Relaxed structures: Ba4Ag2Ga

One point defect at a time was put into Ba4Ag2Ga: Ag vacancy; Ba vacancy (13-fold site). The perfect cell has 28 atoms. Its lattice was held, and the atoms relaxed.

A neutral Ag vacancy in Ba4Ag2Ga (R-3m), 28-atom cell, relaxed in r2SCAN:
{"group": "R3m", "cell": {"a": 11.589, "c": 28.096}, "sites": [["Ag", "3a", 0, 0, 0.7518], ["Ag", "9b", 0.0004, 0.5002, 0.2494], ["Ag", "9b", 0.1667, 0.3334, 0.0845], ["Ba", "3a", 0, 0, 0.1197], ["Ba", "3a", 0, 0, 0.3695], ["Ba", "3a", 0, 0, 0.6299], ["Ba", "3a", 0, 0, 0.8783], ["Ba", "9b", 0.0004, 0.5002, 0.3723], ["Ba", "9b", 0.0017, 0.5008, 0.1211], ["Ba", "9b", 0.0032, 0.5016, 0.6289], ["Ba", "9b", 0.1713, 0.3426, 0.2115], ["Ga", "3a", 0, 0, 0.0008], ["Ga", "9b", 0.0019, 0.5009, 0.9989]]}

A neutral Ag vacancy in Ba4Ag2Ga (R-3m), 28-atom cell, relaxed in PBEsol:
{"group": "R3m", "cell": {"a": 11.341, "c": 27.525}, "sites": [["Ag", "3a", 0, 0, 0.751], ["Ag", "9b", 0.0001, 0.5, 0.7501], ["Ag", "9b", 0.1668, 0.3337, 0.5841], ["Ba", "3a", 0, 0, 0.1211], ["Ba", "3a", 0, 0, 0.3711], ["Ba", "3a", 0, 0, 0.6301], ["Ba", "3a", 0, 0, 0.8778], ["Ba", "9b", 0.0008, 0.5004, 0.1215], ["Ba", "9b", 0.0012, 0.5006, 0.6277], ["Ba", "9b", 0.167, 0.334, 0.7065], ["Ba", "9b", 0.1741, 0.3481, 0.2106], ["Ga", "3a", 0, 0, 0.0005], ["Ga", "9b", 0.0012, 0.5006, 0.999]]}

A neutral Ba vacancy (13-fold site) in Ba4Ag2Ga (R-3m), 28-atom cell, relaxed in r2SCAN:
{"group": "R3m", "cell": {"a": 11.589, "c": 28.096}, "sites": [["Ag", "3a", 0, 0, 0.2506], ["Ag", "3a", 0, 0, 0.7496], ["Ag", "9b", 0.0016, 0.5008, 0.7486], ["Ag", "9b", 0.0237, 0.5119, 0.2531], ["Ba", "3a", 0, 0, 0.1254], ["Ba", "3a", 0, 0, 0.3767], ["Ba", "3a", 0, 0, 0.6248], ["Ba", "9b", 0.0025, 0.5013, 0.3783], ["Ba", "9b", 0.0036, 0.5018, 0.8725], ["Ba", "9b", 0.0362, 0.5181, 0.616], ["Ba", "9b", 0.1748, 0.3496, 0.4668], ["Ga", "3a", 0, 0, 0.5022], ["Ga", "9b", 0.1724, 0.3447, 0.8307]]}

A neutral Ba vacancy (13-fold site) in Ba4Ag2Ga (R-3m), 28-atom cell, relaxed in PBEsol:
{"group": "R3m", "cell": {"a": 11.341, "c": 27.525}, "sites": [["Ag", "3a", 0, 0, 0.2493], ["Ag", "3a", 0, 0, 0.7532], ["Ag", "9b", 0.0019, 0.5009, 0.7497], ["Ag", "9b", 0.0251, 0.5126, 0.2516], ["Ba", "3a", 0, 0, 0.1237], ["Ba", "3a", 0, 0, 0.3755], ["Ba", "3a", 0, 0, 0.6265], ["Ba", "9b", 0.0049, 0.5025, 0.8737], ["Ba", "9b", 0.0052, 0.5026, 0.3777], ["Ba", "9b", 0.0403, 0.5201, 0.6166], ["Ba", "9b", 0.1722, 0.3443, 0.4653], ["Ga", "3a", 0, 0, 0.5035], ["Ga", "9b", 0.171, 0.3419, 0.8305]]}
